Relaxed structures: CmPt2

A uniaxial stress strained CmPt2 along [111]. Positive strain is tensile. The atoms and the rest of the lattice relaxed, so that the only stress is the imposed one.

CmPt2 (Fd-3m), -1% uniaxial strain along [111], spin-polarized, relaxed in PBEsol:
{"group": "R-3m", "cell": {"a": 5.41, "c": 13.082}, "sites": [["Cm", "6c", 0, 0, 0.3746], ["Pt", "3a", 0, 0, 0], ["Pt", "9d", 0, 0.5, 0.5]]}

CmPt2 (Fd-3m), -0.5% uniaxial strain along [111], spin-polarized, relaxed in PBEsol:
{"group": "R-3m", "cell": {"a": 5.402, "c": 13.148}, "sites": [["Cm", "6c", 0, 0, 0.3748], ["Pt", "3a", 0, 0, 0], ["Pt", "9d", 0, 0.5, 0.5]]}

CmPt2 (Fd-3m), +0.5% uniaxial strain along [111], spin-polarized, relaxed in PBEsol:
{"group": "R-3m", "cell": {"a": 5.388, "c": 13.28}, "sites": [["Cm", "6c", 0, 0, 0.3752], ["Pt", "3a", 0, 0, 0], ["Pt", "9d", 0, 0.5, 0.5]]}

CmPt2 (Fd-3m), +1% uniaxial strain along [111], spin-polarized, relaxed in PBEsol:
{"group": "R-3m", "cell": {"a": 5.381, "c": 13.346}, "sites": [["Cm", "6c", 0, 0, 0.3754], ["Pt", "3a", 0, 0, 0], ["Pt", "9d", 0, 0.5, 0.5]]}

CmPt2 (Fd-3m), +1% uniaxial strain along [111], other dimensions held, spin-polarized, relaxed in PBEsol:
{"group": "R-3m", "cell": {"a": 5.395, "c": 13.346}, "sites": [["Cm", "6c", 0, 0, 0.3754], ["Pt", "3a", 0, 0, 0], ["Pt", "9d", 0, 0.5, 0.5]]}
